Relaxed structures: In3AlGa2S3Se3

Sheets with different numbers of (001) layers were taken from layered In3AlGa2S3Se3, stacked as in the bulk. Indices refer to the conventional cell of the ordered crystal (Cm). On the hexagonal axes of the simpler crystal in which Al and Ga aren't told apart, (001) is of the type {0001}. Each sheet stands free in vacuum, and its atoms and in-plane lattice relaxed.

A sheet of In3AlGa2S3Se3 (Cm), 1 layer, relaxed in PBE+D3(BJ):
12
Lattice="6.5684 -0.0001 0 -3.2842 5.6884 0 0 0 18.0188" pbc="T T F"
Se 1.115 1.931 6.49
Se 4.339 3.792 6.49
Se 1.115 5.654 6.49
In 2.189 0 7.861
In -1.095 1.896 7.861
In 2.189 3.792 8.009
Ga 2.189 0 10.493
Ga -1.095 1.896 10.493
Al 2.189 3.792 10.667
S 1.099 1.903 11.539
S 4.371 3.792 11.539
S 1.099 5.681 11.539

A sheet of In3AlGa2S3Se3 (Cm), 2 layers, relaxed in PBE+D3(BJ):
24
Lattice="6.5904 0 0 -3.2951 5.7075 0 0 0 25.9954" pbc="T T F"
Se 1.118 1.937 6.494
Se 4.354 3.805 6.494
Se 1.118 5.674 6.496
In 2.196 0 7.859
In -1.098 1.903 7.859
In 2.197 3.804 8.008
Ga 2.197 0 10.489
Ga -1.099 1.903 10.489
Al 2.197 3.805 10.663
S 1.103 1.911 11.523
S 4.384 3.805 11.523
S 1.103 5.7 11.52
S 6.561 0 14.478
S 3.309 1.879 14.478
S 0.015 3.83 14.478
In 1.098 1.903 15.659
In -2.197 3.805 15.659
In 4.393 0.001 15.791
Ga 1.098 1.903 18.291
Ga -2.197 3.805 18.291
Al 4.393 0.001 18.453
Se 0.012 0 19.506
Se 3.288 1.914 19.506
Se -0.007 3.794 19.506

A sheet of In3AlGa2S3Se3 (Cm), 3 layers, relaxed in PBE+D3(BJ):
36
Lattice="6.5863 -0.0001 0 -3.2931 5.7039 0 0 0 34.11" pbc="T T F"
Se 1.117 1.936 6.505
Se 4.351 3.803 6.505
Se 1.117 5.67 6.508
In 2.194 0 7.871
In -1.097 1.903 7.871
In 2.196 3.802 8.02
Ga 2.195 0 10.501
Ga -1.098 1.902 10.501
Al 2.195 3.803 10.675
S 1.102 1.909 11.535
S 4.382 3.803 11.535
S 1.102 5.697 11.532
S 6.556 0 14.477
S 3.308 1.876 14.476
S 0.016 3.829 14.477
In 1.098 1.901 15.656
In -2.195 3.803 15.656
In 4.391 0 15.794
Ga 1.098 1.902 18.285
Ga -2.196 3.803 18.285
Al 4.391 0 18.453
Se 0.015 0.001 19.498
Se 3.286 1.914 19.498
Se -0.008 3.79 19.498
Se 1.116 1.935 22.582
Se 4.352 3.803 22.582
Se 1.116 5.672 22.582
In 2.194 0.001 23.944
In -1.098 1.903 23.944
In 2.195 3.803 24.092
Ga 2.196 0.001 26.575
Ga -1.098 1.901 26.575
Al 2.195 3.803 26.749
S 1.102 1.91 27.613
S 4.381 3.803 27.613
S 1.102 5.696 27.614
